Relaxed structures: Mn2Fe2CoNi3

Hydrostatic pressure was applied to Mn2Fe2CoNi3. The atoms and the lattice relaxed at each pressure.

Mn2Fe2CoNi3 (P4mm), at 5 GPa, spin-polarized, relaxed in PBEsol (VASP):
{"group": "P4mm", "cell": {"a": 2.413, "c": 14.069}, "sites": [["Co", "1b", 0.5, 0.5, 0.6213], ["Fe", "1a", 0, 0, 0.2515], ["Fe", "1a", 0, 0, 0.7467], ["Mn", "1a", 0, 0, 0.5044], ["Mn", "1a", 0, 0, 0.9991], ["Ni", "1b", 0.5, 0.5, 0.1238], ["Ni", "1b", 0.5, 0.5, 0.3788], ["Ni", "1b", 0.5, 0.5, 0.8745]]}

Mn2Fe2CoNi3 (P4mm), at 10 GPa, spin-polarized, relaxed in PBEsol (VASP):
{"group": "P4mm", "cell": {"a": 2.392, "c": 14.028}, "sites": [["Co", "1b", 0.5, 0.5, 0.6216], ["Fe", "1a", 0, 0, 0.2514], ["Fe", "1a", 0, 0, 0.7469], ["Mn", "1a", 0, 0, 0.5041], ["Mn", "1a", 0, 0, 0.9991], ["Ni", "1b", 0.5, 0.5, 0.1237], ["Ni", "1b", 0.5, 0.5, 0.3786], ["Ni", "1b", 0.5, 0.5, 0.8745]]}

Mn2Fe2CoNi3 (P4mm), at 20 GPa, spin-polarized, relaxed in PBEsol (VASP):
{"group": "P4mm", "cell": {"a": 2.362, "c": 13.909}, "sites": [["Co", "1b", 0.5, 0.5, 0.6223], ["Fe", "1a", 0, 0, 0.2512], ["Fe", "1a", 0, 0, 0.7473], ["Mn", "1a", 0, 0, 0.5037], ["Mn", "1a", 0, 0, 0.9991], ["Ni", "1b", 0.5, 0.5, 0.1237], ["Ni", "1b", 0.5, 0.5, 0.3781], ["Ni", "1b", 0.5, 0.5, 0.8746]]}
